Relaxed structures: LaY3S6

Films of LaY3S6 with (010) faces were cut to different thicknesses. Each has the bulk's composition, and bare surfaces. The in-plane lattice was held at the bulk's, and all atoms relaxed.

LaY3S6 (P21/m), relaxed in HSE06 (VASP):
{"group": "P2_1/m", "cell": {"a": 11.067, "b": 4.01, "c": 11.342, "beta": 108.64}, "sites": [["La", "2e", 0.0504, 0.75, 0.1948], ["S", "2e", 0.0825, 0.25, 0.4074], ["S", "2e", 0.1194, 0.75, 0.9628], ["S", "2e", 0.1961, 0.25, 0.7486], ["S", "2e", 0.2679, 0.25, 0.2286], ["S", "2e", 0.3943, 0.75, 0.5574], ["S", "2e", 0.4775, 0.75, 0.1106], ["Y", "2e", 0.1611, 0.75, 0.5876], ["Y", "2e", 0.3203, 0.25, 0.9985], ["Y", "2e", 0.4435, 0.75, 0.3327]]}

LaY3S6 (P21/m), relaxed in PBEsol (VASP):
{"group": "P2_1/m", "cell": {"a": 10.959, "b": 3.967, "c": 11.263, "beta": 108.83}, "sites": [["La", "2e", 0.0513, 0.75, 0.1954], ["S", "2e", 0.084, 0.25, 0.4065], ["S", "2e", 0.1202, 0.75, 0.9632], ["S", "2e", 0.1961, 0.25, 0.7491], ["S", "2e", 0.2673, 0.25, 0.2291], ["S", "2e", 0.3928, 0.75, 0.5557], ["S", "2e", 0.4807, 0.75, 0.1119], ["Y", "2e", 0.1603, 0.75, 0.5871], ["Y", "2e", 0.3204, 0.25, 0.999], ["Y", "2e", 0.4444, 0.75, 0.333]]}

LaY3S6 (P21/m), relaxed in r2SCAN (VASP):
{"group": "P2_1/m", "cell": {"a": 11.116, "b": 4.019, "c": 11.387, "beta": 108.76}, "sites": [["La", "2e", 0.0506, 0.75, 0.1949], ["S", "2e", 0.0822, 0.25, 0.4075], ["S", "2e", 0.1194, 0.75, 0.9627], ["S", "2e", 0.1969, 0.25, 0.7486], ["S", "2e", 0.2683, 0.25, 0.2291], ["S", "2e", 0.3938, 0.75, 0.5571], ["S", "2e", 0.4777, 0.75, 0.1109], ["Y", "2e", 0.1614, 0.75, 0.5876], ["Y", "2e", 0.3205, 0.25, 0.9985], ["Y", "2e", 0.4438, 0.75, 0.333]]}

The (010) surface of LaY3S6 (P21/m), 4.0 Å film, relaxed in HSE06 (VASP):
20
Lattice="11.3419 0.0137 0 -3.5505 10.4815 0 0 0 14.9834" pbc="T T F"
S 6.739 7.573 5.535
S -0.734 9.118 6.008
S 3.199 10.39 6.067
S -0.315 1.513 6.333
Y 5.579 5.684 6.821
S 4.129 3.445 6.926
Y -2.346 7.246 6.931
La 5.851 9.887 7.107
Y 1.542 8.697 7.207
S 0.004 5.854 7.375
S 7.787 4.641 7.608
Y 6.249 1.798 7.777
La 1.941 0.608 7.876
Y 10.138 3.249 8.053
S 3.663 7.05 8.058
Y 2.213 4.811 8.163
S 8.106 8.982 8.65
S 4.592 0.105 8.916
S 8.525 1.377 8.975
S 1.053 2.923 9.448

The (010) surface of LaY3S6 (P21/m), 4.0 Å film, relaxed in PBEsol (VASP):
20
Lattice="11.2624 0.0005 0 -3.5377 10.3719 0 0 0 14.9834" pbc="T T F"
S 6.691 7.494 5.541
S -0.741 9.026 5.996
S 3.166 10.273 6.084
S -0.34 1.475 6.351
Y 5.52 5.592 6.776
S 4.046 3.371 6.942
Y -2.338 7.172 6.936
Y 1.511 8.583 7.209
La 5.773 9.729 7.155
S 0.016 5.826 7.405
S 7.709 4.547 7.579
La 1.952 0.643 7.829
Y 6.214 1.79 7.774
Y 10.062 3.2 8.047
S 3.679 7.001 8.042
Y 2.205 4.781 8.207
S 8.065 8.898 8.633
S 4.559 0.099 8.9
S 8.466 1.347 8.988
S 1.034 2.878 9.442

The (010) surface of LaY3S6 (P21/m), 4.0 Å film, relaxed in r2SCAN (VASP):
20
Lattice="11.3871 0.0021 0 -3.5754 10.5257 0 0 0 14.9834" pbc="T T F"
S 6.759 7.603 5.536
S -0.741 9.156 5.987
S 3.205 10.431 6.07
S -0.342 1.509 6.338
Y 5.591 5.688 6.792
S 4.122 3.442 6.944
Y -2.357 7.283 6.925
La 5.849 9.895 7.14
Y 1.536 8.725 7.201
S 0.004 5.896 7.407
S 7.808 4.631 7.576
La 1.962 0.632 7.843
Y 6.276 1.803 7.782
S 3.69 7.086 8.039
Y 10.169 3.245 8.058
Y 2.221 4.84 8.192
S 8.153 9.019 8.646
S 4.606 0.097 8.914
S 8.553 1.372 8.997
S 1.053 2.925 9.447

The (010) surface of LaY3S6 (P21/m), 6.0 Å film, relaxed in HSE06 (VASP):
30
Lattice="11.3419 0.0137 0 -3.5505 10.4815 0 0 0 16.9667" pbc="T T F"
S -0.925 9.026 5.093
S 3.661 2.623 5.313
La 1.748 0.673 6.388
S 0.175 5.519 6.459
Y -2.051 7.258 6.534
S 6.633 7.515 6.518
Y 5.629 1.463 6.635
Y 2.511 4.641 6.579
S 10.444 1.495 6.704
S 3.547 9.787 6.653
S 4.137 0.302 8.483
S 1.969 2.939 8.483
S 6.282 3.145 8.483
Y -0.659 3.501 8.483
S 8.832 5.423 8.483
Y 6.291 5.914 8.483
S 3.531 6.211 8.483
Y 2.199 8.642 8.483
S -2.309 9.187 8.483
La 6.06 9.851 8.483
Y 5.629 1.463 10.331
S 10.444 1.495 10.263
S 3.547 9.787 10.313
Y 2.511 4.641 10.388
Y -2.051 7.258 10.432
S 6.633 7.515 10.449
S 0.175 5.519 10.507
La 1.748 0.673 10.579
S 3.661 2.623 11.654
S -0.925 9.026 11.873

The (010) surface of LaY3S6 (P21/m), 6.0 Å film, relaxed in PBEsol (VASP):
30
Lattice="11.2624 0.0005 0 -3.5377 10.3719 0 0 0 16.9667" pbc="T T F"
S 3.627 2.591 5.35
S -0.738 8.995 5.269
La 1.71 0.728 6.44
S 6.575 7.41 6.546
Y 5.547 1.31 6.65
Y 2.559 4.637 6.605
S 0.301 5.714 6.618
Y -2.033 7.243 6.579
S 10.315 1.493 6.729
S 3.396 9.49 6.712
S 4.008 0.273 8.483
S 1.963 2.927 8.483
S 6.291 2.986 8.483
Y -0.64 3.47 8.483
S 8.816 5.375 8.483
Y 6.274 5.763 8.483
S 3.594 6.15 8.483
Y 1.9 8.333 8.483
S -2.4 9.135 8.483
La 5.875 9.686 8.483
S 10.315 1.493 10.237
Y 5.547 1.31 10.317
S 0.301 5.714 10.349
S 3.396 9.49 10.255
Y 2.559 4.637 10.362
Y -2.033 7.243 10.388
S 6.575 7.41 10.421
La 1.71 0.728 10.526
S 3.627 2.591 11.617
S -0.738 8.995 11.698

The (010) surface of LaY3S6 (P21/m), 6.0 Å film, relaxed in r2SCAN (VASP):
30
Lattice="11.3871 0.0021 0 -3.5754 10.5257 0 0 0 16.9667" pbc="T T F"
S -0.917 9.083 5.109
S 3.676 2.63 5.313
La 1.745 0.69 6.39
S 0.208 5.602 6.482
Y -2.062 7.299 6.535
S 6.655 7.526 6.513
Y 5.642 1.433 6.63
Y 2.539 4.669 6.574
S 10.468 1.5 6.705
S 3.522 9.779 6.659
S 4.135 0.287 8.483
S 1.971 2.961 8.483
S 6.315 3.122 8.483
Y -0.662 3.524 8.483
S 8.871 5.436 8.483
Y 6.318 5.908 8.483
S 3.567 6.232 8.483
Y 2.143 8.622 8.483
S -2.349 9.231 8.483
La 6.046 9.873 8.483
Y 5.642 1.433 10.337
S 10.468 1.5 10.262
S 3.522 9.779 10.308
Y 2.539 4.669 10.392
Y -2.062 7.299 10.432
S 0.208 5.602 10.485
S 6.655 7.526 10.454
La 1.745 0.69 10.577
S 3.676 2.63 11.653
S -0.917 9.083 11.858

The (010) surface of LaY3S6 (P21/m), 7.9 Å film, relaxed in HSE06 (VASP):
40
Lattice="11.3419 0.0137 0 -3.5505 10.4815 0 0 0 18.9501" pbc="T T F"
S -0.327 8.948 6.067
S 4.599 3.98 6.25
S 10.611 1.437 6.437
S -0.345 5.311 6.378
S 6.449 7.623 6.425
S 3.281 9.924 6.395
Y -2.283 7.266 6.844
Y 2.143 4.812 6.855
La 1.846 0.651 7.014
Y 5.956 1.793 6.972
La 5.722 10.009 7.951
Y 5.639 5.788 8.132
Y 1.523 8.841 8.055
Y -1.12 3.469 8.237
S 8.259 5.444 8.526
S 1.645 3.026 8.649
S 2.94 6.515 8.573
S 4.274 0.861 8.718
S 7.795 2.201 8.653
S -2.732 9.239 8.697
S 3.517 9.634 10.232
S 10.524 1.256 10.253
S 6.146 7.469 10.301
S -0.003 8.295 10.297
S 4.852 3.981 10.377
S -0.468 5.051 10.424
Y 8.911 7.026 10.713
Y 2.152 4.707 10.818
Y 6.269 1.654 10.895
La 2.07 0.486 10.999
La 5.946 9.844 11.936
Y 1.835 8.702 11.978
Y 10.075 3.23 12.106
Y 5.649 5.683 12.095
S 1.342 2.872 12.525
S -2.819 9.059 12.513
S 4.51 0.571 12.555
S 8.137 5.184 12.572
S 3.192 6.515 12.7
S 8.118 1.548 12.883

The (010) surface of LaY3S6 (P21/m), 7.9 Å film, relaxed in PBEsol (VASP):
40
Lattice="11.2624 0.0005 0 -3.5377 10.3719 0 0 0 18.9501" pbc="T T F"
S -0.312 8.858 6.084
S 4.531 3.882 6.272
S -0.338 5.276 6.444
S 6.397 7.526 6.448
S 3.281 9.761 6.435
S 10.551 1.401 6.492
Y 2.118 4.726 6.922
Y -2.273 7.198 6.867
La 1.873 0.671 7.01
Y 5.926 1.731 6.981
La 5.681 9.861 8.012
Y 5.594 5.679 8.126
Y 1.504 8.713 8.071
Y -1.112 3.418 8.275
S 8.197 5.354 8.531
S 2.93 6.434 8.612
S 4.253 0.845 8.736
S 7.743 2.164 8.661
S 1.638 2.953 8.728
S -2.702 9.154 8.698
S 6.087 7.419 10.222
S 3.472 9.528 10.214
S 10.427 1.218 10.252
S 4.794 3.939 10.338
S -0.019 8.208 10.289
S -0.472 5.019 10.419
Y 8.836 6.955 10.675
Y 2.131 4.693 10.824
La 2.043 0.511 10.938
Y 6.221 1.659 10.879
La 5.852 9.702 11.94
Y 5.607 5.646 12.028
Y 1.799 8.642 11.969
Y 9.997 3.175 12.083
S 4.444 0.611 12.515
S 1.328 2.846 12.502
S 8.062 5.097 12.506
S -2.826 8.972 12.458
S 3.194 6.49 12.678
S 8.036 1.515 12.867

The (010) surface of LaY3S6 (P21/m), 7.9 Å film, relaxed in r2SCAN (VASP):
40
Lattice="11.3871 0.0021 0 -3.5754 10.5257 0 0 0 18.9501" pbc="T T F"
S -0.333 8.985 6.064
S 4.609 3.976 6.252
S 10.654 1.424 6.441
S -0.352 5.334 6.382
S 6.465 7.638 6.42
S 3.297 9.948 6.394
Y 2.146 4.827 6.848
Y -2.3 7.297 6.837
La 1.865 0.663 6.998
Y 5.987 1.787 6.957
La 5.738 10.025 7.958
Y 5.655 5.791 8.133
Y 1.525 8.87 8.056
Y -1.13 3.481 8.24
S 8.285 5.455 8.522
S 2.949 6.538 8.567
S 4.298 0.862 8.713
S 7.819 2.206 8.653
S 1.65 3.036 8.653
S -2.746 9.28 8.687
S 3.514 9.666 10.237
S 10.557 1.247 10.263
S 6.161 7.492 10.297
S -0.007 8.322 10.297
S 4.863 3.99 10.383
S -0.474 5.073 10.428
Y 8.941 7.047 10.71
Y 2.157 4.737 10.817
Y 6.287 1.658 10.894
La 2.073 0.503 10.992
Y 1.825 8.741 11.993
La 5.947 9.865 11.952
Y 10.112 3.23 12.113
Y 5.666 5.701 12.102
S 1.347 2.89 12.53
S -2.842 9.104 12.509
S 4.514 0.58 12.556
S 8.163 5.193 12.568
S 3.203 6.552 12.698
S 8.144 1.543 12.886
